Relaxed structures: MgCd3

In MgCd3, every Cd atom was replaced by Li, Ag, Sn or Au. Each began in the structure of MgCd3, and the atoms and the lattice relaxed within its symmetry.

MgLi3 (P63/mmc), relaxed in PBE:
{"group": "P6_3/mmc", "cell": {"a": 6.108, "c": 5.008}, "sites": [["Li", "6h", 0.1657, 0.3314, 0.75], ["Mg", "2c", "1/3", "2/3", 0.25]]}

MgAg3 (P63/mmc), relaxed in PBE:
{"group": "P6_3/mmc", "cell": {"a": 5.875, "c": 4.817}, "sites": [["Ag", "6h", 0.1668, 0.3336, 0.75], ["Mg", "2c", "1/3", "2/3", 0.25]]}

MgSn3 (P63/mmc), relaxed in PBE:
{"group": "P6_3/mmc", "cell": {"a": 6.628, "c": 5.506}, "sites": [["Mg", "2c", "1/3", "2/3", 0.25], ["Sn", "6h", 0.1684, 0.3367, 0.75]]}

MgAu3 (P63/mmc), relaxed in PBE:
{"group": "P6_3/mmc", "cell": {"a": 5.826, "c": 4.841}, "sites": [["Au", "6h", 0.1679, 0.3358, 0.75], ["Mg", "2c", "1/3", "2/3", 0.25]]}

MgAg3 (P63/mmc), held on the lattice of MgCd3, relaxed in PBE:
{"group": "P6_3/mmc", "cell": {"a": 6.287, "c": 5.126}, "sites": [["Ag", "6h", 0.1654, 0.3307, 0.75], ["Mg", "2c", "1/3", "2/3", 0.25]]}
